BiAsSb2S3Te3 (Pm)

This crystal was modelled from Bi2Sb2S3Te3 (Pm; itself made from Bi2Te3 by substitution) by replacing 50% of the Bi by Sc in an ordered pattern, then replacing Sc by As.

Method
Structure relaxed by r2SCAN+D3(BJ) in the program VASP. Also run on that structure: the hybrid HSE06+D3(BJ) (VASP).

Computing times, on virtual CPUs of a shared Intel Xeon server
Method | k-points | One run
r2SCAN+D3(BJ) (VASP) | 4×6×3 | 3.3 min on 2 CPUs
HSE06+D3(BJ) (VASP) | 2×3×2 | 5.5 min on 4 CPUs
MN12-SX (VASP) | 2×3×2 | 9.2 min on 4 CPUs
One run is the wall time to compute the 10-atom cell from scratch, at fixed geometry with those k-points, plus any analysis of its bands, orbitals and charges, which differs between methods.

A machine-learned potential finds that this structure, once disturbed, distorts and gains at least 16 meV per atom. In a related crystal, the onset of strong absorption (10 per μm) still moved on a denser k-mesh. Spin-orbit coupling is left out of the properties listed below, though the crystal holds Bi, Sb and Te. The formation energy's elemental references include the S8 molecule. Optical values are for the mean permittivity over polarisations, from direct transitions, broadened by 0.1 eV or more, and lack excitons, local fields and phonons. They have a k-mesh of their own (6×8×4), which can leave them a few per cent off. For HSE06+D3(BJ) they come from the transitions of r2SCAN+D3(BJ), all moved by the difference between the direct gaps, which can jump by a few tenths of an eV where that gap changes its k-point or its bands. The onset of absorption is not the band gap. In tests on known crystals, it was typically 23% too low in PBEsol and 8% too low in r2SCAN, but 9% too high with the hybrid HSE06.

Properties
Band gap (eV): r2SCAN+D3(BJ) gives 0.14, HSE06+D3(BJ) gives 0.37
Formation energy (eV/atom): r2SCAN+D3(BJ) gives −0.151
Volume per atom (Å³): r2SCAN+D3(BJ) gives 28.20
Onset of strong absorption (10 per μm), in eV: r2SCAN+D3(BJ) gives 1.13, HSE06+D3(BJ) gives 1.31

The r2SCAN+D3(BJ) gap is so narrow that the bands may be crossed or inverted.

Stability
At 0 K, the machine-learned potential PET-MAD-S 1.6+D3(BJ) finds it unstable, with imaginary vibration at the zone centre (down to 109i cm⁻¹).

Structure
data_BiAsSb2S3Te3
_symmetry_space_group_name_H-M 'Pm'
_symmetry_Int_Tables_number 6
_cell_length_a 6.883
_cell_length_b 3.997
_cell_length_c 10.507
_cell_angle_alpha 90
_cell_angle_beta 102.76
_cell_angle_gamma 90
loop_
_atom_site_label
_atom_site_fract_x
_atom_site_fract_y
_atom_site_fract_z
S1 0.9742 0 0.963
S2 0.199 0 0.6828
S3 0.3056 0.5 0.3644
Sb1 0.6055 0 0.8208
Sb2 0.4083 0 0.2361
Te1 0.8226 0 0.3525
Te2 0.4801 0.5 0.0104
Te3 0.7121 0.5 0.6339
As1 0.0822 0.5 0.7852
Bi1 0.9106 0.5 0.1508